Monoclinic Fe2P3O10 from first principles

The starting structure is Materials Project mp-27008.

VASP relaxed the atoms and the lattice in PBE+U, with PBE PAW potentials (O, P, Fe_pv), a 520 eV cutoff, Gaussian smearing of 0.05 eV, U = 5.3 eV on Fe d and 5×3×3 k-points along the computed cell's own vectors. r2SCAN was run once at that geometry, with no U, from the same starting spins. The spins are collinear and spin–orbit coupling is left out, so no moment has an orbital part. An atom's moment is the part within a sphere round it, so the atoms' moments needn't add up to the cell's. In a test, such moments on V to Ni lay typically 0.2 to 0.4 μB from measured ordered moments. In a test, a search of spin orders like the one below ended with antiparallel spins for three in four known antiferromagnets, and with parallel ones for seven in eight ferromagnets.

Computing times, on virtual CPUs of a shared Intel Xeon server
Method | k-points | Work | Runs | Total CPU time
PBE+U (VASP) | 5×3×3 | 1 cell of 30 atoms, relaxed | 8 | 8.5 h
r2SCAN (VASP) | 5×3×3 | 1 cell of 30 atoms, fixed geometry | 1 | 50 min
A total includes any relaxation, mostly from another method's geometry, and further runs for band edges, spin states, other properties or references, whose cells and meshes can differ.

A machine-learned potential finds that the relaxed structure, once disturbed, distorts and gains about 11 meV per atom or more. The PBE+U formation energy is against the pure elements, each relaxed by the same method but with no U on Fe. It includes the fitted corrections of Wang et al. (2021) that the Materials Project uses: −0.687 eV for each O and −2.256 eV for each Fe. In a test on known compounds, such values lay typically 0.05 eV per atom from measured enthalpies, and over 0.18 in one case of ten. It doesn't show whether the crystal is stable against other compounds.

The crystal is monoclinic (P21/m). Its 30-atom cell in extended XYZ format, in Å:
30
Lattice="4.748 0 0.0032 0 8.5206 0 -1.2026 0 8.9017" pbc="T T T"
O 1.577 2.13 2.543
O 1.307 6.39 8.666
O 2.622 2.13 4.859
O -0.13 5.109 7.013
O 2.308 3.41 7.35
O 2.238 2.13 0.239
O -0.13 7.671 7.013
O 3.095 7.674 4.54
O 1.968 6.39 6.362
O 3.675 0.849 1.892
O 1.237 7.671 1.555
O 3.383 6.39 2.062
O 0.45 0.847 4.365
O 3.675 3.411 1.892
O 1.237 5.11 1.555
O 2.308 0.85 7.35
O 0.924 6.39 4.046
O 3.095 5.107 4.54
O 0.45 3.413 4.365
O 0.162 2.13 6.843
P 0.612 6.39 7.236
P 1.276 2.13 4.113
P 2.021 6.39 1.301
P 1.524 2.13 7.604
P 2.269 6.39 4.792
P 2.934 2.13 1.669
Fe 3.75 3.642 5.995
Fe -0.204 7.902 2.91
Fe -0.204 4.878 2.91
Fe 3.75 0.618 5.995

Spin moments in μB, in the same order of atoms:
PBE+U: 0.00 0.00 0.05 0.06 0.06 0.00 0.06 0.00 0.00 −0.06 −0.06 −0.09 0.00 −0.06 −0.06 0.06 −0.05 0.00 0.00 0.09 0.01 0.00 −0.01 0.01 0.00 −0.01 4.11 −4.11 −4.11 4.11
r2SCAN: 0.00 0.00 0.07 0.07 0.10 0.00 0.07 0.00 0.00 −0.07 −0.10 −0.12 0.00 −0.07 −0.10 0.10 −0.07 0.00 0.00 0.12 0.02 0.00 −0.01 0.01 0.00 −0.02 3.99 −3.99 −3.99 3.99

Net spin moment of the 30-atom cell: PBE+U gives 0.00 μB, r2SCAN gives 0.00 μB
Formation energy: PBE+U gives −2.399 eV/atom
Volume: PBE+U gives 12.01 Å³ per atom

In PBE+U the state given has antiparallel spins that cancel, and a gap at the computed k-points. Its spins started with sizes of 5 μB on Fe. The crystal was first relaxed from a start with parallel spins, and two other patterns of signs were then tried at that geometry. The lower lay 2 meV per atom of Fe below the first state, so it was relaxed in its turn and is the one given. The first had parallel spins, with a net moment of 18.00 μB for this cell. So small a difference leaves the true order open. The relaxation kept the symmetry of the atoms and their starting spins. Any distortions of under 0.02 Å were then averaged out.